Computed properties of Rh2Ni2AsP (P4mm)

The starting structure is a calculated one from the Open Quantum Materials Database.

How was it computed?
Structure relaxed by r2SCAN in our DFT code. Relaxed separately: PBEsol (our DFT code).

Computing times, on virtual CPUs of a shared AMD EPYC server
Method | k-points | One run
r2SCAN (our DFT code) | 12×12×7 | 95 s on 1 CPU
PBEsol (our DFT code) | 12×12×7 | 62 s on 1 CPU
r2SCAN (our DFT code, second run) | 12×12×7 | 2.1 min on 1 CPU
MS-PBEl (VASP) | 12×12×7 | not given
HSE06 (our DFT code) | 10×10×6 | 72 s on 6 CPUs
PBEsol+DMFT (w2dynamics) | 14×14×8 | not given
One run is the wall time to compute the 6-atom cell from scratch, at fixed geometry with those k-points, plus any analysis of its bands, orbitals and charges, which differs between methods. DMFT's k-points and times are for primitive cells, which can have fewer atoms, and one run covers its bands and all the iterations of its loop.

The properties listed below are for a state with no moment on Ni. The formation energy's elemental references include orthorhombic P. The plasma energy is the unscreened one, from the bands' slopes on the Fermi surface, which was sampled on a fine grid of its own, and not on the k-mesh. It is not the plasmon's energy, which is shifted by transitions between bands. Among metals that have been measured, Drude fits to optical data mostly come within 10% of such values for simple and noble metals. They are up to about 40% lower for transition metals and their compounds, and lower still for strongly correlated ones. The mean over directions is a root mean square. The product ρλ of resistivity and mean free path follows from the Fermi surface alone, which was sampled on a fine grid of its own, and not on the k-mesh. It assumes one mean free path λ for all electrons, and gives neither ρ nor λ by itself. The smaller it is, the less resistivity a thin film's or wire's surfaces add. As a guide to real films it is rough: among metals that have been measured, fits to resistivity against thickness match it for some, and are larger for most, at times tenfold. The mean over directions is a harmonic one.

What does the calculation predict?
Property | r2SCAN | PBEsol
Formation energy (eV/atom) | −0.567 | −0.586
Volume per atom (Å³) | 12.47 | 12.29
Drude plasma energy (mean over directions), in eV | 3.29 | 3.25
Resistivity times mean free path, ρλ (mean over directions), in 10⁻¹⁶ Ω m² | 29.33 | 29.53

It has no band gap in r2SCAN, and the states at the Fermi level are mainly Ni d and Rh d. It has none in HSE06 either. Dynamical mean-field theory (PBEsol+DMFT in w2dynamics; U = 8.5 eV and J = 0.93 eV on Ni d; U = 4.5 eV and J = 0.67 eV on Rh d; a static U of 2 eV on As p and 2 eV on P p) describes the paramagnet at 600 K. Such results depend on U and J, and some true Mott insulators stay metals. The paramagnet is a Fermi liquid. It has a mass enhancement of 1.2 and no large unscreened d moment.

What is known of its stability?
At 0 K, PBEsol finds no imaginary vibration in a supercell of 192 atoms.

Where are the atoms?
The crystal is tetragonal (P4mm). Its primitive cell in POSCAR format:
Rh2Ni2AsP
1.0
3.5346 0 0
0 3.5346 0
0 0 5.9908
P Ni As Rh
1 2 1 2
Direct
0.5 0.5 0.2344
0.5 0 0.9995
0 0.5 0.9995
0 0 0.7372
0 0 0.343
0.5 0.5 0.6092